Relaxed structures: AlVC2

In AlVC2, one Al atom in 8 was replaced by Si or Pb. All runs used one cell of 32 atoms, in which the atoms and the lattice relaxed.

Si substituting for Al in AlVC2 (P63mc), 1 in 8, spin-polarized, relaxed in PBEsol (Quantum ESPRESSO):
{"group": "P3m1", "cell": {"a": 6.564, "c": 9.741}, "sites": [["Al", "1b", "1/3", "2/3", 0.4455], ["Al", "3d", 0.0002, 0.5001, 0.9472], ["Al", "3d", 0.3342, 0.1671, 0.4469], ["C", "1a", 0, 0, 0.7458], ["C", "1b", "1/3", "2/3", 0.2328], ["C", "1c", "2/3", "1/3", 0.0034], ["C", "1c", "2/3", "1/3", 0.5025], ["C", "3d", 0.001, 0.5005, 0.7358], ["C", "3d", 0.1582, 0.3163, 0.9987], ["C", "3d", 0.1668, 0.3337, 0.5023], ["C", "3d", 0.3317, 0.1658, 0.2354], ["Si", "1a", 0, 0, 0.9432], ["V", "1c", "2/3", "1/3", 0.192], ["V", "1c", "2/3", "1/3", 0.6919], ["V", "3d", 0.166, 0.3319, 0.1932], ["V", "3d", 0.167, 0.3339, 0.6908]]}

Pb substituting for Al in AlVC2 (P63mc), 1 in 8, spin-polarized, relaxed in PBEsol (Quantum ESPRESSO):
{"group": "P3m1", "cell": {"a": 6.632, "c": 9.921}, "sites": [["Al", "1b", "1/3", "2/3", 0.4468], ["Al", "3d", 0.3362, 0.1681, 0.4449], ["Al", "3d", 0.5007, 0.0013, 0.9441], ["C", "1a", 0, 0, 0.7173], ["C", "1b", "1/3", "2/3", 0.2416], ["C", "1c", "2/3", "1/3", 0.0025], ["C", "1c", "2/3", "1/3", 0.503], ["C", "3d", 0.001, 0.5005, 0.7343], ["C", "3d", 0.1665, 0.3329, 0.4969], ["C", "3d", 0.1808, 0.3616, 0.0149], ["C", "3d", 0.335, 0.1675, 0.2367], ["Pb", "1a", 0, 0, 0.9499], ["V", "1c", "2/3", "1/3", 0.1908], ["V", "1c", "2/3", "1/3", 0.6882], ["V", "3d", 0.1683, 0.3366, 0.2024], ["V", "3d", 0.1691, 0.3383, 0.6818]]}
